Computed properties of Mn3NiN (P4/mmm)

The starting structure is that of Mn4N (Pm-3m), with 1/4 of the Mn replaced by Ni in one ordered arrangement.

How was it computed?
The geometry is from PBEsol (Quantum ESPRESSO, 45 Ry cutoff) under symmetry constraints. Single-point runs followed with r2SCAN (VASP). Values from the machine-learned potential PET-OMat-S follow a separate relaxation.

Computing times, on virtual CPUs of a shared server
Method | k-points | One run
PBEsol (Quantum ESPRESSO) | 10×10×10 | 2.1 min on 8 CPUs
r2SCAN (VASP) | 10×10×10 | not given
PET-OMat-S | n/a | under 1 s on 1 CPU
One run is the wall time to compute the 5-atom cell from scratch, at fixed geometry with those k-points, plus any analysis of its bands, orbitals and charges, which differs between methods.

The formation energy's elemental references include antiferromagnetic fcc Mn. The density of states is a broadened average over interpolated bands, and can be 20% or more from the value at the Fermi level itself. Bulk Mn3NiN was computed with parallel spins. At its relaxed geometry under PBEsol, the lower of two antiparallel starts ends within 15 meV per magnetic atom, so the true order is left open. The k-mesh alone can make changes of about 3% in the density of states, so its trend here is hardly resolved.

Where are the atoms?
The crystal is tetragonal, P4/mmm (No. 123), with a = 3.692 Å, c = 3.729 Å. Its sites are N 1d (1/2, 1/2, 1/2); Mn 1a (0, 0, 0), 2e (0, 1/2, 1/2); Ni 1c (1/2, 1/2, 0).

What does the calculation predict?
Property | PBEsol | PET-OMat-S | r2SCAN
Formation energy (eV/atom) | −0.132 | −0.122 | n/a
Spin moment per atom (μB) | 0.91 | n/a | 1.94
Volume per atom (Å³) | 10.17 | 11.13 | n/a
Bulk modulus (GPa) | n/a | 148 | n/a
Density of states at E_F (states/eV per atom) | 0.94 | n/a | 0.76

It has no band gap in PBEsol, and the states at the Fermi level are mainly Mn d.

What has been measured?
A sample of this composition has been made, with a cell that fits Pm-3m (Boldrin et al., 2018).

What is known of its stability?
At 0 K, PET-OMat-S finds no imaginary vibration in a supercell of 40 atoms.